Relaxed structures: Zr5C2N3

In Zr5C2N3, every Zr atom was replaced by Ti or Hf. Each began in the structure of Zr5C2N3, and the atoms and the lattice relaxed within its symmetry.

Zr5C2N3 (R-3m), relaxed in LAK (VASP):
{"group": "R-3m", "cell": {"a": 3.308, "c": 40.501}, "sites": [["C", "6c", 0, 0, 0.4001], ["N", "3a", 0, 0, 0], ["N", "6c", 0, 0, 0.1984], ["Zr", "3b", 0, 0, 0.5], ["Zr", "6c", 0, 0, 0.0997], ["Zr", "6c", 0, 0, 0.2991]]}

Zr5C2N3 (R-3m), relaxed in vdW-DF-C09 (SIESTA):
{"group": "R-3m", "cell": {"a": 3.264, "c": 39.932}, "sites": [["C", "6c", 0, 0, 0.4002], ["N", "3a", 0, 0, 0], ["N", "6c", 0, 0, 0.1988], ["Zr", "3b", 0, 0, 0.5], ["Zr", "6c", 0, 0, 0.1001], ["Zr", "6c", 0, 0, 0.2994]]}

Ti5C2N3 (R-3m), relaxed in r2SCAN (VASP):
{"group": "R-3m", "cell": {"a": 3.022, "c": 37.069}, "sites": [["C", "6c", 0, 0, 0.4002], ["N", "3a", 0, 0, 0], ["N", "6c", 0, 0, 0.199], ["Ti", "3b", 0, 0, 0.5], ["Ti", "6c", 0, 0, 0.1], ["Ti", "6c", 0, 0, 0.2993]]}

Ti5C2N3 (R-3m), relaxed in vdW-DF-C09 (SIESTA):
{"group": "R-3m", "cell": {"a": 3.007, "c": 36.873}, "sites": [["C", "6c", 0, 0, 0.4002], ["N", "3a", 0, 0, 0], ["N", "6c", 0, 0, 0.1991], ["Ti", "3b", 0, 0, 0.5], ["Ti", "6c", 0, 0, 0.1001], ["Ti", "6c", 0, 0, 0.2994]]}

Hf5C2N3 (R-3m), relaxed in r2SCAN (VASP):
{"group": "R-3m", "cell": {"a": 3.229, "c": 39.488}, "sites": [["C", "6c", 0, 0, 0.4002], ["Hf", "3b", 0, 0, 0.5], ["Hf", "6c", 0, 0, 0.0997], ["Hf", "6c", 0, 0, 0.2991], ["N", "3a", 0, 0, 0], ["N", "6c", 0, 0, 0.1986]]}

Hf5C2N3 (R-3m), relaxed in PBEsol (Quantum ESPRESSO):
{"group": "R-3m", "cell": {"a": 3.216, "c": 39.316}, "sites": [["C", "6c", 0, 0, 0.4002], ["Hf", "3b", 0, 0, 0.5], ["Hf", "6c", 0, 0, 0.0999], ["Hf", "6c", 0, 0, 0.2992], ["N", "3a", 0, 0, 0], ["N", "6c", 0, 0, 0.1988]]}

Hf5C2N3 (R-3m), relaxed in LAK (VASP):
{"group": "R-3m", "cell": {"a": 3.25, "c": 39.772}, "sites": [["C", "6c", 0, 0, 0.4002], ["Hf", "3b", 0, 0, 0.5], ["Hf", "6c", 0, 0, 0.0995], ["Hf", "6c", 0, 0, 0.2989], ["N", "3a", 0, 0, 0], ["N", "6c", 0, 0, 0.1984]]}

Hf5C2N3 (R-3m), relaxed in vdW-DF-C09 (SIESTA):
{"group": "R-3m", "cell": {"a": 3.224, "c": 39.423}, "sites": [["C", "6c", 0, 0, 0.4002], ["Hf", "3b", 0, 0, 0.5], ["Hf", "6c", 0, 0, 0.0998], ["Hf", "6c", 0, 0, 0.2992], ["N", "3a", 0, 0, 0], ["N", "6c", 0, 0, 0.1988]]}

Ti5C2N3 (R-3m), held on the lattice of Zr5C2N3, relaxed in r2SCAN (VASP):
{"group": "R-3m", "cell": {"a": 3.282, "c": 40.171}, "sites": [["C", "6c", 0, 0, 0.4002], ["N", "3a", 0, 0, 0], ["N", "6c", 0, 0, 0.1981], ["Ti", "3b", 0, 0, 0.5], ["Ti", "6c", 0, 0, 0.0988], ["Ti", "6c", 0, 0, 0.2988]]}

Ti5C2N3 (R-3m), held on the lattice of Zr5C2N3, relaxed in PBEsol (Quantum ESPRESSO):
{"group": "R-3m", "cell": {"a": 3.255, "c": 39.821}, "sites": [["C", "6c", 0, 0, 0.4002], ["N", "3a", 0, 0, 0], ["N", "6c", 0, 0, 0.1984], ["Ti", "3b", 0, 0, 0.5], ["Ti", "6c", 0, 0, 0.0992], ["Ti", "6c", 0, 0, 0.2989]]}

Ti5C2N3 (R-3m), held on the lattice of Zr5C2N3, relaxed in vdW-DF-C09 (SIESTA):
{"group": "R-3m", "cell": {"a": 3.264, "c": 39.932}, "sites": [["C", "6c", 0, 0, 0.4002], ["N", "3a", 0, 0, 0], ["N", "6c", 0, 0, 0.1984], ["Ti", "3b", 0, 0, 0.5], ["Ti", "6c", 0, 0, 0.0992], ["Ti", "6c", 0, 0, 0.2988]]}
